Ti3Co2NiSi3 (Amm2)

The starting structure is that of TiCoSi (P-62m), with 1/3 of the Co replaced by Ni in one ordered arrangement.

How was it computed?
The geometry is from PBEsol (Quantum ESPRESSO, 50 Ry cutoff) under symmetry constraints. Single-point runs followed with SCAN (VASP). Values from the machine-learned potential PET-OMat-S follow a separate relaxation.

Computing times, on virtual CPUs of a shared server
Method | k-points | One run
PBEsol (Quantum ESPRESSO) | 9×7×7 | 4.2 min on 8 CPUs
SCAN (VASP) | 9×7×7 | not given
PET-OMat-S | n/a | under 1 s on 1 CPU
One run is the wall time to compute the 9-atom cell from scratch, at fixed geometry with those k-points, plus any analysis of its bands, orbitals and charges, which differs between methods.

The density of states is a broadened average over interpolated bands, and can be 20% or more from the value at the Fermi level itself. The properties listed below are for a state with no moment on Co or Ni. The k-mesh alone can make changes of about 3% in the density of states, so its trend here is hardly resolved.

Where are the atoms?
Orthorhombic, Amm2 (No. 38), with a = 3.668 Å, b = 10.320 Å, c = 6.004 Å
Si 4d (0, 0.3329, 0.001), 2b (1/2, 0, 0.998)
Ti 2b (1/2, 0, 0.574), 4e (1/2, 0.2166, 0.216)
Co 4d (0, 0.3781, 0.376)
Ni 2a (0, 0, 0.241)

What does the calculation predict?
Property | Method and value
Formation energy (eV/atom) | PBEsol gives −0.850, PET-OMat-S gives −0.781
Bulk modulus (GPa) | PET-OMat-S gives 174
Density of states within 0.4 eV of E_F (states/eV per atom) | PBEsol gives 0.73, SCAN gives 0.65

What is known of its stability?
At 0 K, local-orbital LDA in the program SIESTA finds no imaginary vibration at the zone centre, though PET-OMat-S finds it unstable, with imaginary vibration in a supercell of 72 atoms (down to 65i cm⁻¹).